Relaxed structures: CsRbPtCl6

Films of CsRbPtCl6 with (110) faces were cut to different thicknesses. Each has the bulk's composition, and bare surfaces. The in-plane lattice was held at the bulk's, and all atoms relaxed.

The (110) surface of CsRbPtCl6 (F-43m), 3.7 Å film, relaxed in PBE (VASP):
9
Lattice="10.4031 0 0 0 7.3561 0 0 0 16.3222" pbc="T T F"
Cl 5.235 2.013 6.498
Cl 5.235 5.343 6.498
Cs 2.9 0 8.161
Rb 7.278 0 8.161
Cl 2.873 3.678 8.161
Pt 5.234 3.678 8.161
Cl 7.589 3.678 8.161
Cl 5.235 2.013 9.824
Cl 5.235 5.343 9.824

The (110) surface of CsRbPtCl6 (F-43m), 7.4 Å film, relaxed in PBE (VASP):
18
Lattice="10.4031 0 0 0 7.3561 0 0 0 20.0003" pbc="T T F"
Cl 5.337 2.011 6.66
Cl 5.337 5.345 6.66
Cs 2.724 0 8.08
Cl 2.877 3.678 8.154
Pt 5.23 3.678 8.298
Cl 7.57 3.678 8.413
Rb 7.488 0 8.5
Cl 10.328 1.65 10.012
Cl 5.126 2.028 9.989
Cl 5.126 5.328 9.989
Cl 10.328 5.706 10.012
Rb 2.286 3.678 11.501
Cl 2.369 0 11.588
Pt 0.028 0 11.703
Cl 8.079 0 11.847
Cs 7.925 3.678 11.92
Cl 0.135 1.667 13.34
Cl 0.135 5.689 13.34

The (110) surface of CsRbPtCl6 (F-43m), 11.0 Å film, relaxed in PBE (VASP):
27
Lattice="10.4031 0 0 0 7.3561 0 0 0 23.6783" pbc="T T F"
Cl 5.267 2.007 6.581
Cl 5.267 5.349 6.581
Cs 2.731 0 8.17
Cl 2.868 3.678 8.195
Pt 5.221 3.678 8.216
Cl 7.571 3.678 8.252
Rb 7.476 0 8.389
Cl 5.177 2.016 9.896
Cl 5.177 5.341 9.896
Cl 0.014 1.648 10.163
Cl 0.014 5.708 10.163
Pt 0.014 0 11.839
Cl 2.358 0 11.839
Cl 8.065 0 11.839
Rb 2.621 3.678 11.839
Cs 7.814 3.678 11.839
Cl 0.014 1.648 13.516
Cl 0.014 5.708 13.516
Cl 5.177 2.016 13.782
Cl 5.177 5.341 13.782
Rb 7.476 0 15.289
Cl 7.571 3.678 15.426
Cs 2.731 0 15.508
Cl 2.868 3.678 15.483
Pt 5.221 3.678 15.462
Cl 5.267 2.007 17.097
Cl 5.267 5.349 17.097

The (110) surface of CsRbPtCl6 (F-43m), 14.7 Å film, relaxed in PBE (VASP):
36
Lattice="10.4031 0 0 0 7.3561 0 0 0 27.3563" pbc="T T F"
Cl 5.281 2.009 6.6
Cl 5.281 5.347 6.6
Cs 2.726 0 8.131
Cl 2.866 3.678 8.194
Pt 5.22 3.678 8.237
Cl 7.568 3.678 8.293
Rb 7.482 0 8.416
Cl 5.162 2.016 9.917
Cl 5.162 5.34 9.917
Cl 10.382 1.65 10.091
Cl 10.382 5.706 10.091
Cl 2.356 0 11.735
Pt 0.009 0 11.765
Cl 8.063 0 11.832
Rb 2.599 3.678 11.778
Cs 7.807 3.678 11.88
Cl 0.04 1.66 13.427
Cl 0.04 5.696 13.427
Cl 5.241 2.018 13.929
Cl 5.241 5.338 13.929
Cs 2.605 0 15.477
Cl 2.861 3.678 15.524
Rb 7.801 0 15.579
Pt 5.211 3.678 15.591
Cl 7.558 3.678 15.621
Cl 5.18 2.028 17.265
Cl 5.18 5.328 17.265
Cl 10.364 1.662 17.439
Cl 10.364 5.694 17.439
Rb 2.28 3.678 18.941
Pt 0.019 0 19.12
Cl 2.367 0 19.064
Cl 8.068 0 19.163
Cs 7.927 3.678 19.225
Cl 0.079 1.669 20.756
Cl 0.079 5.687 20.756
